Crystal record: Hg3MgZn3Se7 (P1)

Hg3MgZn3Se7 was built from Cd3Zn4Se7 (R3; itself made from ZnSe by substitution) by replacing Cd by Hg, then replacing 25% of the Zn by Mg in an ordered pattern.

Our DFT code relaxed the cell in HSE06, with our DFT code's soft PAW datasets, plane waves to 420 eV, Gaussian smearing of 0.02 eV, and energies, forces and stresses corrected to twice the k-points along each axis by r2SCAN's change. A copy was also relaxed with r2SCAN (our DFT code).

Computing times, on virtual CPUs of a shared Intel Xeon server
Method | k-points | One run
HSE06 (our DFT code) | 2×2×2 | 1.8 min on 2 CPUs
r2SCAN (our DFT code) | 4×4×4 | 4.1 min on 2 CPUs
One run is the wall time to compute the 14-atom cell from scratch, at fixed geometry with those k-points, plus any analysis of its bands, orbitals and charges, which differs between methods. Semilocal runs correct the energies, forces and stresses of HSE06 (our DFT code) for a coarse k-mesh, and a single run's time leaves them out.

Spin-orbit coupling is left out of the properties listed below, though the crystal holds Hg. The HSE06 k-mesh is coarse, which can put its gap about 0.05 eV off.

The crystal is triclinic (P1). Its primitive cell in POSCAR format:
Hg3MgZn3Se7
1.0
5.5423 3.2029 3.4384
-5.5245 3.2081 3.4047
0.0134 -6.4342 3.4431
Mg Zn Se Hg
1 3 7 3
Direct
0.4251 0.5679 0.8525
0.8487 0.423 0.5645
0.5695 0.8546 0.4288
0.294 0.2932 0.296
0.4677 0.8846 0.737
0.1668 0.3347 0.5925
0.872 0.7366 0.465
0.599 0.1745 0.3387
0.3416 0.6014 0.1865
0.0564 0.0539 0.0533
0.7492 0.4659 0.8741
0.7137 0.1449 0.0078
0.1383 0.0029 0.7074
0.0078 0.7119 0.1461

At 0 K, HSE06 finds no imaginary vibration at the zone centre.

Property | HSE06 | r2SCAN
Band gap (eV) | 1.30 | 0.81
Formation energy (eV/atom) | −0.702 | −0.669
Volume per atom (Å³) | 26.13 | 25.92

In HSE06 the gap is direct. Local-orbital PBEsol in the program CP2K disagrees on the band gap, giving 0.21 eV. SOGGA typically makes a semiconductor's gap 1.2 eV too narrow. SOGGA in the program VASP disagrees on the band gap, giving 0.29 eV. The hybrid DD-r2SCANH in the program VASP has no result, as it needs a permittivity, and no sound one was reached.